Hexagonal AgCr3F10 from first principles

The starting structure is that of NaSb3F10 (P63), with Sb replaced by Cr, and Na replaced by Ag.

VASP relaxed the atoms and the lattice in PBE+U, with PBE PAW potentials (F, Cr_pv, Ag), a 520 eV cutoff, Gaussian smearing of 0.05 eV, U = 3.7 eV on Cr d and 4×4×2 k-points along the computed cell's own vectors. r2SCAN was run once at that geometry, with no U, from the same starting spins. Its potential for Cr has the 3p shell in the core. The spins are collinear and spin–orbit coupling is left out, so no moment has an orbital part. An atom's moment is the part within a sphere round it, so the atoms' moments needn't add up to the cell's. In a test, such moments on V to Ni lay typically 0.2 to 0.4 μB from measured ordered moments. In a test, a search of spin orders like the one below ended with antiparallel spins for three in four known antiferromagnets, and with parallel ones for seven in eight ferromagnets.

Computing times, on virtual CPUs of a shared Intel Xeon server
Method | k-points | Work | Runs | Total CPU time
PBE+U (VASP) | 4×4×2 | 1 cell of 28 atoms, relaxed | 4 | 3 h
r2SCAN (VASP) | 4×4×2 | 1 cell of 28 atoms, fixed geometry | 1 | 4 h
A total includes any relaxation, mostly from another method's geometry, and further runs for band edges, spin states, other properties or references, whose cells and meshes can differ.

A machine-learned potential finds that the relaxed structure, once disturbed, distorts and gains about 221 meV per atom or more. The atoms moved far, or the cell changed much in shape, as it relaxed. So its bonds may not be those of the starting structure. The PBE+U formation energy is against the pure elements, each relaxed by the same method but with no U on Cr. It includes the fitted corrections of Wang et al. (2021) that the Materials Project uses: −0.462 eV for each F and −1.999 eV for each Cr. In a test on known compounds, such values lay typically 0.05 eV per atom from measured enthalpies, and over 0.18 in one case of ten. It doesn't show whether the crystal is stable against other compounds.

The crystal is hexagonal, P63mc (No. 186), with a = 7.000 Å, c = 10.382 Å. These and the sites are of the conventional cell, and the computed one has 28 atoms.

Element | Site | Position | Spin moment in PBE+U (μB) | Spin moment in r2SCAN (μB)
F | 2b | 2/3, 1/3, 0.1896 | 0.02 | 0.03
F | 6c | 0.5220, 0.0440, 0.3604 | −0.01 | 0.00
F | 6c | 0.2708, 0.1354, 0.4855 | 0.00 | 0.02
F | 6c | 0.1308, 0.2617, 0.2535 | 0.00 | 0.01
Cr | 6c | 0.3412, 0.1706, 0.3128 | 2.93 | 2.88
Ag | 2b | 1/3, 2/3, 0.0810 | 0.00 | 0.00

Net spin moment of the 28-atom cell: PBE+U gives 18.00 μB, r2SCAN gives 17.99 μB
Formation energy: PBE+U gives −2.551 eV/atom
Volume: PBE+U gives 15.73 Å³ per atom

In PBE+U the state given has parallel spins, and a gap at the computed k-points. Its spins started with sizes of 4 μB on Cr. The crystal was first relaxed from a start with parallel spins, and two other patterns of signs were then tried at that geometry. The first state is the one given. The nearest other had antiparallel spins that cancel, and lay within 1 meV per atom of Cr of it, above or below. So small a difference leaves the true order open. The relaxation kept the symmetry of the atoms and their starting spins. Any distortions of under 0.02 Å were then averaged out. The crystal started in the space group P63 and ended in P63mc.